Rb3SbO4 (Imm2)

This crystal was built from Cs3BiO4 (Imm2) by replacing Bi by Sb, then replacing Cs by Rb.

Method
VASP relaxed the cell in HSE06, with PBE PAW potentials (O, Rb_sv, Sb_GW), a 520 eV cutoff, Gaussian smearing of 0.02 eV, 25% exact exchange screened at 0.2 1/Å, and energies, forces and stresses corrected to twice the k-points along each axis by r2SCAN's change. A copy was also relaxed with r2SCAN (VASP) and the machine-learned potential SevenNet-l3i5+D3(BJ).

Computing times, on virtual CPUs of a shared Intel Xeon server
Method | k-points | One run
HSE06 (VASP) | 3×3×3 | not given
r2SCAN (VASP) | 5×5×5 | not given
SCAN (GPAW) | 5×5×5 | 15 min on 2 CPUs
SCAN0 (VASP) | 3×3×3 | not given
HSE06+BSE (VASP) | 5×5×5 | not given
SevenNet-l3i5+D3(BJ) | n/a | under 1 s on 1 CPU
One run is the wall time to compute the 8-atom cell from scratch, at fixed geometry with those k-points, plus any analysis of its bands, orbitals and charges, which differs between methods. Semilocal runs correct the energies, forces and stresses of HSE06 (VASP) for a coarse k-mesh, and a single run's time leaves them out. The time of a method with +BSE in its name includes its semilocal bands and screening, but not the run whose gap it borrows.

A machine-learned potential finds that this structure, once disturbed, distorts and gains at least 30 meV per atom. Spin-orbit coupling is left out of the properties listed below, though the crystal holds Sb. The HSE06 k-mesh is coarse, which can put its gap about 0.05 eV off.

Structure
data_Rb3SbO4
_symmetry_space_group_name_H-M 'Imm2'
_symmetry_Int_Tables_number 44
_cell_length_a 6.543
_cell_length_b 8.862
_cell_length_c 6.899
_cell_angle_alpha 90
_cell_angle_beta 90
_cell_angle_gamma 90
loop_
_atom_site_label
_atom_site_fract_x
_atom_site_fract_y
_atom_site_fract_z
O1 0.2644 0 0.3113
O2 0 0.3228 0.1181
Rb1 0 0 0.028
Rb2 0 0.2326 0.4891
Sb1 0.5 0 0.4673

Properties
Property | Method and value
Band gap (eV) | HSE06 gives 4.01, r2SCAN gives 3.02
Formation energy (eV/atom) | HSE06 gives −1.522, r2SCAN gives −1.679, SevenNet-l3i5+D3(BJ) gives −1.578
Volume per atom (Å³) | HSE06 gives 25.00, r2SCAN gives 23.94, SevenNet-l3i5+D3(BJ) gives 23.77
Harmonic-mean electron mass (m_e) | HSE06 gives 0.459, r2SCAN gives 0.459

In HSE06 the gap is direct; the valence edge is mainly O p. HLE16 in the program VASP disagrees on the harmonic-mean electron mass, giving 0.781 m_e. Excitons were added by the Bethe-Salpeter equation (HSE06+BSE, in VASP), on r2SCAN bands moved rigidly to the gap of HSE06. In tests, such excitons' binding energies lay 10 to 90% above those of published calculations. The ions are held still. In a polar crystal their screening weakens the real binding, at times severalfold if it is well under 1 eV. HSE06's gap is often 1 to 3 eV too narrow in a wide-gap crystal, and about 1 eV in a thin film, which puts the excitons too low by as much, and an index up to 15% too high. In HSE06+BSE, the lowest direct exciton's binding energy is 1.63 eV and the lowest bright exciton's energy is 3.02 eV. The binding energy counts from the smallest direct gap, and that exciton is dark or weak.

Stability
At 0 K, SevenNet-l3i5+D3(BJ) finds it unstable, with imaginary vibration at the zone centre (down to 86i cm⁻¹).